ReSeTe (P63mc)

This crystal was derived from MoSeTe (P63mc; itself made from WSe2 by substitution) by replacing Mo by Re.

The geometry is from PBE+D3(BJ) (VASP, 450 eV cutoff) under symmetry constraints.

Computing times, on virtual CPUs of a shared server
Method | k-points | One run
PBE+D3(BJ) (VASP) | 13×13×3 | not given
r2SCAN (GPAW) | 13×13×3 | 4.4 min on 2 CPUs
One run is the wall time to compute the 6-atom cell from scratch, at fixed geometry with those k-points, plus any analysis of its bands, orbitals and charges, which differs between methods.

A machine-learned potential finds that this structure, once disturbed, distorts and gains at least 95 meV per atom. The density of states is a broadened average over interpolated bands, and can be 20% or more from the value at the Fermi level itself.

Hexagonal, P63mc (No. 186), with a = 3.324 Å, c = 13.272 Å
Se 2b (2/3, 1/3, 0.1202)
Re 2b (1/3, 2/3, 0.2409)
Te 2b (2/3, 1/3, 0.3890)

Property | PBE+D3(BJ)
Formation energy (eV/atom) | 0.069
Volume per atom (Å³) | 21.17
Bulk modulus (GPa) | 45
Density of states at E_F (states/eV per atom) | 0.82
Shear modulus (GPa) | 30

It has no band gap in PBE+D3(BJ), and the states at the Fermi level are mainly Re d.

In PBE+D3(BJ) it is unstable against its elements.